Relaxed structures: Ta2TiSiC4

In Ta2TiSiC4, one Ta atom in 8 (site 1 of 2) was replaced by Sc, W or Bi. All runs used one cell of 32 atoms, in which the atoms and the lattice relaxed.

Ta2TiSiC4 (P3m1), relaxed in r2SCAN+SOC:
{"group": "P3m1", "cell": {"a": 3.287, "c": 11.045}, "sites": [["C", "1a", 0, 0, 0.0129], ["C", "1a", 0, 0, 0.4988], ["C", "1b", "1/3", "2/3", 0.2374], ["C", "1c", "2/3", "1/3", 0.7558], ["Si", "1a", 0, 0, 0.1876], ["Ta", "1b", "1/3", "2/3", 0.4343], ["Ta", "1c", "2/3", "1/3", 0.9367], ["Ti", "1a", 0, 0, 0.6884]]}

Ta2TiSiC4 (P3m1), relaxed in HSE06:
{"group": "P3m1", "cell": {"a": 3.282, "c": 11.01}, "sites": [["C", "1a", 0, 0, 0.0127], ["C", "1a", 0, 0, 0.4988], ["C", "1b", "1/3", "2/3", 0.2375], ["C", "1c", "2/3", "1/3", 0.7554], ["Si", "1a", 0, 0, 0.1882], ["Ta", "1b", "1/3", "2/3", 0.4348], ["Ta", "1c", "2/3", "1/3", 0.9368], ["Ti", "1a", 0, 0, 0.6879]]}

Sc substituting for Ta (site 1 of 2) in Ta2TiSiC4 (P3m1), 1 in 8, relaxed in r2SCAN:
{"group": "P3m1", "cell": {"a": 6.602, "c": 11.047}, "sites": [["C", "1a", 0, 0, 0.7437], ["C", "1b", "1/3", "2/3", 0.2401], ["C", "1c", "2/3", "1/3", 0.0134], ["C", "1c", "2/3", "1/3", 0.4991], ["C", "3d", 0.0003, 0.5001, 0.7577], ["C", "3d", 0.1668, 0.3335, 0.4971], ["C", "3d", 0.1737, 0.3474, 0.0148], ["C", "3d", 0.3334, 0.1667, 0.2376], ["Sc", "1a", 0, 0, 0.9373], ["Si", "1c", "2/3", "1/3", 0.1881], ["Si", "3d", 0.1678, 0.3356, 0.1868], ["Ta", "1b", "1/3", "2/3", 0.4346], ["Ta", "3d", 0.0026, 0.5013, 0.9394], ["Ta", "3d", 0.3333, 0.1666, 0.4339], ["Ti", "1c", "2/3", "1/3", 0.6891], ["Ti", "3d", 0.1654, 0.3308, 0.687]]}

Sc substituting for Ta (site 1 of 2) in Ta2TiSiC4 (P3m1), 1 in 8, relaxed in PBEsol:
{"group": "P3m1", "cell": {"a": 6.566, "c": 11.006}, "sites": [["C", "1a", 0, 0, 0.7438], ["C", "1b", "1/3", "2/3", 0.2405], ["C", "1c", "2/3", "1/3", 0.0136], ["C", "1c", "2/3", "1/3", 0.5001], ["C", "3d", 0.0005, 0.5002, 0.7559], ["C", "3d", 0.1666, 0.3332, 0.498], ["C", "3d", 0.1736, 0.3471, 0.0148], ["C", "3d", 0.3332, 0.1666, 0.238], ["Sc", "1a", 0, 0, 0.9372], ["Si", "1c", "2/3", "1/3", 0.189], ["Si", "3d", 0.1678, 0.3355, 0.1876], ["Ta", "1b", "1/3", "2/3", 0.4345], ["Ta", "3d", 0.0022, 0.5011, 0.9385], ["Ta", "3d", 0.3335, 0.1667, 0.4336], ["Ti", "1c", "2/3", "1/3", 0.6889], ["Ti", "3d", 0.1655, 0.3309, 0.6871]]}

Sc substituting for Ta (site 1 of 2) in Ta2TiSiC4 (P3m1), 1 in 8, relaxed in r2SCAN+SOC:
{"group": "P3m1", "cell": {"a": 6.599, "c": 11.047}, "sites": [["C", "1a", 0, 0, 0.7436], ["C", "1b", "1/3", "2/3", 0.2402], ["C", "1c", "2/3", "1/3", 0.0134], ["C", "1c", "2/3", "1/3", 0.4991], ["C", "3d", 0.0003, 0.5001, 0.7577], ["C", "3d", 0.1667, 0.3335, 0.497], ["C", "3d", 0.1737, 0.3474, 0.0149], ["C", "3d", 0.3334, 0.1667, 0.2377], ["Sc", "1a", 0, 0, 0.9372], ["Si", "1c", "2/3", "1/3", 0.1881], ["Si", "3d", 0.1678, 0.3356, 0.1868], ["Ta", "1b", "1/3", "2/3", 0.4345], ["Ta", "3d", 0.0027, 0.5013, 0.9394], ["Ta", "3d", 0.3334, 0.1667, 0.4338], ["Ti", "1c", "2/3", "1/3", 0.6891], ["Ti", "3d", 0.1655, 0.3309, 0.6869]]}

Sc substituting for Ta (site 1 of 2) in Ta2TiSiC4 (P3m1), 1 in 8, relaxed in HSE06:
{"group": "P3m1", "cell": {"a": 6.587, "c": 11.014}, "sites": [["C", "1a", 0, 0, 0.7433], ["C", "1b", "1/3", "2/3", 0.2402], ["C", "1c", "2/3", "1/3", 0.0131], ["C", "1c", "2/3", "1/3", 0.4995], ["C", "3d", 0.0003, 0.5002, 0.7572], ["C", "3d", 0.1668, 0.3336, 0.4975], ["C", "3d", 0.1736, 0.3473, 0.0146], ["C", "3d", 0.3334, 0.1667, 0.2376], ["Sc", "1a", 0, 0, 0.9369], ["Si", "1c", "2/3", "1/3", 0.1887], ["Si", "3d", 0.1679, 0.3358, 0.1873], ["Ta", "1b", "1/3", "2/3", 0.4351], ["Ta", "3d", 0.0029, 0.5014, 0.9391], ["Ta", "3d", 0.3332, 0.1666, 0.4342], ["Ti", "1c", "2/3", "1/3", 0.6886], ["Ti", "3d", 0.1652, 0.3303, 0.6866]]}

W substituting for Ta (site 1 of 2) in Ta2TiSiC4 (P3m1), 1 in 8, relaxed in r2SCAN:
{"group": "P3m1", "cell": {"a": 6.559, "c": 11.042}, "sites": [["C", "1a", 0, 0, 0.758], ["C", "1b", "1/3", "2/3", 0.2356], ["C", "1c", "2/3", "1/3", 0.0126], ["C", "1c", "2/3", "1/3", 0.4988], ["C", "3d", 0.1615, 0.323, 0.0121], ["C", "3d", 0.1668, 0.3336, 0.5001], ["C", "3d", 0.3334, 0.1667, 0.2373], ["C", "3d", 0.5007, 0.0014, 0.7558], ["Si", "1c", "2/3", "1/3", 0.1871], ["Si", "3d", 0.1659, 0.3319, 0.1873], ["Ta", "1b", "1/3", "2/3", 0.4338], ["Ta", "3d", 0.0013, 0.5006, 0.9366], ["Ta", "3d", 0.3329, 0.1665, 0.4341], ["Ti", "1c", "2/3", "1/3", 0.6887], ["Ti", "3d", 0.167, 0.334, 0.6896], ["W", "1a", 0, 0, 0.9348]]}

W substituting for Ta (site 1 of 2) in Ta2TiSiC4 (P3m1), 1 in 8, relaxed in PBEsol:
{"group": "P3m1", "cell": {"a": 6.522, "c": 11.008}, "sites": [["C", "1a", 0, 0, 0.7564], ["C", "1b", "1/3", "2/3", 0.2362], ["C", "1c", "2/3", "1/3", 0.0129], ["C", "1c", "2/3", "1/3", 0.5001], ["C", "3d", 0.1613, 0.3227, 0.0124], ["C", "3d", 0.1667, 0.3335, 0.501], ["C", "3d", 0.3335, 0.1667, 0.2377], ["C", "3d", 0.5005, 0.0011, 0.7544], ["Si", "1c", "2/3", "1/3", 0.1881], ["Si", "3d", 0.1661, 0.3322, 0.1882], ["Ta", "1b", "1/3", "2/3", 0.4335], ["Ta", "3d", 0.001, 0.5005, 0.9358], ["Ta", "3d", 0.3331, 0.1665, 0.4337], ["Ti", "1c", "2/3", "1/3", 0.689], ["Ti", "3d", 0.1671, 0.3342, 0.6895], ["W", "1a", 0, 0, 0.9337]]}

W substituting for Ta (site 1 of 2) in Ta2TiSiC4 (P3m1), 1 in 8, relaxed in r2SCAN+SOC:
{"group": "P3m1", "cell": {"a": 6.555, "c": 11.043}, "sites": [["C", "1a", 0, 0, 0.7583], ["C", "1b", "1/3", "2/3", 0.2359], ["C", "1c", "2/3", "1/3", 0.0129], ["C", "1c", "2/3", "1/3", 0.4988], ["C", "3d", 0.1618, 0.3235, 0.0123], ["C", "3d", 0.1668, 0.3335, 0.4999], ["C", "3d", 0.3334, 0.1667, 0.2374], ["C", "3d", 0.5005, 0.001, 0.7557], ["Si", "1c", "2/3", "1/3", 0.1872], ["Si", "3d", 0.166, 0.332, 0.1874], ["Ta", "1b", "1/3", "2/3", 0.4338], ["Ta", "3d", 0.0009, 0.5004, 0.9364], ["Ta", "3d", 0.333, 0.1665, 0.434], ["Ti", "1c", "2/3", "1/3", 0.6886], ["Ti", "3d", 0.167, 0.334, 0.6895], ["W", "1a", 0, 0, 0.9347]]}

Bi substituting for Ta (site 1 of 2) in Ta2TiSiC4 (P3m1), 1 in 8, relaxed in r2SCAN:
{"group": "P3m1", "cell": {"a": 6.628, "c": 11.159}, "sites": [["Bi", "1a", 0, 0, 0.9275], ["C", "1a", 0, 0, 0.7229], ["C", "1b", "1/3", "2/3", 0.2428], ["C", "1c", "2/3", "1/3", 0.0162], ["C", "1c", "2/3", "1/3", 0.5012], ["C", "3d", 0.0006, 0.5003, 0.7585], ["C", "3d", 0.1662, 0.3323, 0.4945], ["C", "3d", 0.1818, 0.3636, 0.0218], ["C", "3d", 0.3332, 0.1666, 0.2391], ["Si", "1c", "2/3", "1/3", 0.1895], ["Si", "3d", 0.1683, 0.3366, 0.1915], ["Ta", "1b", "1/3", "2/3", 0.4359], ["Ta", "3d", 0.0003, 0.5002, 0.9397], ["Ta", "3d", 0.3349, 0.1674, 0.4339], ["Ti", "1c", "2/3", "1/3", 0.6897], ["Ti", "3d", 0.1708, 0.3415, 0.6818]]}

Bi substituting for Ta (site 1 of 2) in Ta2TiSiC4 (P3m1), 1 in 8, relaxed in PBEsol:
{"group": "P3m1", "cell": {"a": 6.588, "c": 11.126}, "sites": [["Bi", "1a", 0, 0, 0.9252], ["C", "1a", 0, 0, 0.7205], ["C", "1b", "1/3", "2/3", 0.2432], ["C", "1c", "2/3", "1/3", 0.0171], ["C", "1c", "2/3", "1/3", 0.5032], ["C", "3d", 0.0011, 0.5006, 0.7571], ["C", "3d", 0.1658, 0.3317, 0.4952], ["C", "3d", 0.1817, 0.3634, 0.0221], ["C", "3d", 0.3332, 0.1666, 0.2396], ["Si", "1c", "2/3", "1/3", 0.1909], ["Si", "3d", 0.1681, 0.3363, 0.1925], ["Ta", "1b", "1/3", "2/3", 0.4358], ["Ta", "3d", 0.3357, 0.1679, 0.4336], ["Ta", "3d", 0.5003, 0.0007, 0.939], ["Ti", "1c", "2/3", "1/3", 0.6902], ["Ti", "3d", 0.1714, 0.3427, 0.6815]]}

Bi substituting for Ta (site 1 of 2) in Ta2TiSiC4 (P3m1), 1 in 8, relaxed in r2SCAN+SOC:
{"group": "P3m1", "cell": {"a": 6.625, "c": 11.159}, "sites": [["Bi", "1a", 0, 0, 0.9276], ["C", "1a", 0, 0, 0.7231], ["C", "1b", "1/3", "2/3", 0.2428], ["C", "1c", "2/3", "1/3", 0.0162], ["C", "1c", "2/3", "1/3", 0.5013], ["C", "3d", 0.0008, 0.5004, 0.7584], ["C", "3d", 0.1661, 0.3322, 0.4944], ["C", "3d", 0.182, 0.3639, 0.0219], ["C", "3d", 0.3332, 0.1666, 0.2391], ["Si", "1c", "2/3", "1/3", 0.1895], ["Si", "3d", 0.1682, 0.3365, 0.1916], ["Ta", "1b", "1/3", "2/3", 0.4359], ["Ta", "3d", 0.0002, 0.5001, 0.9397], ["Ta", "3d", 0.3351, 0.1675, 0.4338], ["Ti", "1c", "2/3", "1/3", 0.6897], ["Ti", "3d", 0.1709, 0.3418, 0.6817]]}

Bi substituting for Ta (site 1 of 2) in Ta2TiSiC4 (P3m1), 1 in 8, relaxed in HSE06:
{"group": "P3m1", "cell": {"a": 6.618, "c": 11.102}, "sites": [["Bi", "1a", 0, 0, 0.9307], ["C", "1a", 0, 0, 0.7282], ["C", "1b", "1/3", "2/3", 0.2427], ["C", "1c", "2/3", "1/3", 0.0155], ["C", "1c", "2/3", "1/3", 0.5007], ["C", "3d", 0.0007, 0.5003, 0.7572], ["C", "3d", 0.1662, 0.3323, 0.4951], ["C", "3d", 0.1823, 0.3646, 0.021], ["C", "3d", 0.333, 0.1665, 0.2388], ["Si", "1c", "2/3", "1/3", 0.1897], ["Si", "3d", 0.1685, 0.337, 0.1917], ["Ta", "1b", "1/3", "2/3", 0.4366], ["Ta", "3d", 0.0002, 0.5001, 0.9385], ["Ta", "3d", 0.3345, 0.1673, 0.4343], ["Ti", "1c", "2/3", "1/3", 0.6883], ["Ti", "3d", 0.1699, 0.3398, 0.682]]}
